Relaxed structures: TiSiC2

One point defect at a time was put into TiSiC2: C-on-Si antisite; Ti vacancy; Ti interstitial. The perfect cell has 28 atoms. Its lattice was held, and the atoms relaxed.

A neutral C-on-Si antisite in TiSiC2 (R3m), 28-atom cell, relaxed in PBE (GPAW):
{"group": "R3", "cell": {"a": 8.457, "c": 16.12}, "sites": [["C", "3a", 0, 0, 0.0222], ["C", "3a", 0, 0, 0.1227], ["C", "3a", 0, 0, 0.495], ["C", "9b", 0.0402, 0.8341, 0.1572], ["C", "9b", 0.0481, 0.8084, 0.672], ["C", "9b", 0.1437, 0.4297, 0.0063], ["C", "9b", 0.1485, 0.4269, 0.4956], ["Si", "9b", 0.0568, 0.8117, 0.7909], ["Si", "9b", 0.1395, 0.4224, 0.1248], ["Ti", "3a", 0, 0, 0.6244], ["Ti", "9b", 0.0472, 0.8114, 0.2883], ["Ti", "9b", 0.146, 0.4332, 0.6268]]}
